Crystal record: Ba3SrSi8 (P-3m1)

Ba3SrSi8 was built from BaSi2 (P-3m1) by replacing 25% of the Ba by Sr in an ordered pattern.

The geometry is from r2SCAN (VASP, 520 eV cutoff) under symmetry constraints. Single-point runs followed with the hybrid HSE06 (VASP). Values from PBEsol (VASP) follow a separate relaxation.

Computing times, on virtual CPUs of a shared Intel Xeon server
Method | k-points | One run
r2SCAN (VASP) | 6×4×4 | 1.8 min on 4 CPUs
PBEsol (VASP) | 6×4×4 | 4.2 min on 1 CPU
HSE06 (VASP) | 6×4×4 | 8.3 min on 16 CPUs
One run is the wall time to compute the 12-atom cell from scratch, at fixed geometry with those k-points, plus any analysis of its bands, orbitals and charges, which differs between methods. HSE06 (VASP) takes its exact exchange from every second k-point along each axis.

HSE06 tends to make a metal's bands too wide and its moments too large, so a GGA is often nearer to measurement. The density of states is a broadened average over interpolated bands, and can be 20% or more from the value at the Fermi level itself.

The crystal is trigonal (P-3m1). Its primitive cell in fractional coordinates:
a, b, c = 5.33, 8.072, 8.072 Å; α, β, γ = 120°, 90°, 90°
Si 0.4262 0.1647 0.3294
Si 0.4262 0.1647 0.8353
Si 0.448 0.6667 0.3333
Si 0.4262 0.6706 0.8353
Si 0.5738 0.3294 0.1647
Si 0.552 0.3333 0.6667
Si 0.5738 0.8353 0.1647
Si 0.5738 0.8353 0.6706
Sr 0 0 0
Ba 0 0 0.5
Ba 0 0.5 0
Ba 0 0.5 0.5

At 0 K, PBEsol in the program GPAW finds no imaginary vibration at the zone centre. Its r2SCAN energy of mixing from BaSi2 and SrSi2 in the P-3m1 structure is +4 meV/atom.

Formation energy (eV/atom): r2SCAN gives −0.419, PBEsol gives −0.428
Volume per atom (Å³): r2SCAN gives 25.07, PBEsol gives 24.16
Bulk modulus (GPa): r2SCAN gives 57, PBEsol gives 56
Density of states within 0.4 eV of E_F (states/eV per atom): r2SCAN gives 0.25, HSE06 gives 0.18, PBEsol gives 0.31
Shear modulus (GPa): r2SCAN gives 42, PBEsol gives 40
Debye temperature from elasticity (K): r2SCAN gives 363, PBEsol gives 352

It has no band gap in r2SCAN. It has none in HSE06 either.